Trigonal GeScSbSe from first principles

This crystal was derived from GeGaSbSe (P3m1) by replacing Ga by Sc.

Method
Structure relaxed by r2SCAN+D3(BJ) in our DFT code. Relaxed separately: the hybrid HSE06+D3(BJ) (our DFT code) and rVV10 (our DFT code).

Computing times, on virtual CPUs of a shared AMD EPYC server
Method | k-points | One run
r2SCAN+D3(BJ) (our DFT code) | 8×8×4 | 48 s on 1 CPU
r2SCAN+D3(BJ) (GPAW) | 8×8×4 | not given
rVV10 (our DFT code) | 8×8×4 | 30 s on 1 CPU
B3PW91 (VASP) | 4×4×2 | not given
HSE06+D3(BJ) (our DFT code) | 4×4×2 | 34 s on 1 CPU
RPA@r2SCAN (VASP) | n/a | not given
One run is the wall time to compute the 4-atom cell from scratch, at fixed geometry with those k-points, plus any analysis of its bands, orbitals and charges, which differs between methods. Semilocal runs correct the energies, forces and stresses of HSE06+D3(BJ) (our DFT code) for a coarse k-mesh, and a single run's time leaves them out. The RPA's time for a cell covers about twenty starts of its program, on the primitive cell and several k-meshes, which count as one run.

A machine-learned potential finds that this structure, once disturbed, distorts and gains at least 195 meV per atom. Spin-orbit coupling is left out of the properties listed below, though the crystal holds Sb. HSE06+D3(BJ) (our DFT code): In tests on layered crystals, this functional made a layer's own lattice about 1% too small, and put the layers about 3% too close. The HSE06+D3(BJ) k-mesh is coarse, which can put its gap about 0.05 eV off.

Structure
The crystal is trigonal (P3m1). Its primitive cell in JSON:
{"lattice_angstrom": [[4.1015, 0.0, 0.0], [-2.0508, 3.552, 0.0], [0.0, 0.0, 8.2395]], "species": ["Sc", "Ge", "Se", "Sb"], "fractional": [[0.0, 0.0, 0.9838], [0.0, 0.0, 0.3042], [0.6667, 0.3333, 0.8596], [0.3333, 0.6667, 0.456]]}

Stability
At 0 K, r2SCAN+D3(BJ) finds no imaginary vibration at the zone centre, though LDA in the program VASP finds a vibration that is very soft or unstable. The RPA's numerical error is about 5 meV per atom in a crystal with a clear gap and 15 in one without, or at times three times that, so it doesn't resolve smaller differences. In RPA@r2SCAN (VASP), at the r2SCAN+D3(BJ) geometry, this crystal's formation energy from the elements is −0.614 eV/atom.

Properties
Property | r2SCAN+D3(BJ) | HSE06+D3(BJ) | rVV10
Band gap (eV) | 0.46 | 0.75 | 0.23
Formation energy (eV/atom) | −0.681 | −0.626 | −0.572
Volume per atom (Å³) | 30.01 | 28.39 | 30.81
Bulk modulus (GPa) | n/a | n/a | 27

In r2SCAN+D3(BJ) the gap is indirect; the valence edge is mainly Sb p and Sc d; the conduction edge is mainly Sc d. The hybrid B3PW91 in the program VASP disagrees on the band gap, giving 1.29 eV. BEEF-vdW in the program VASP disagrees on the volume per atom, giving 33.20 Å³.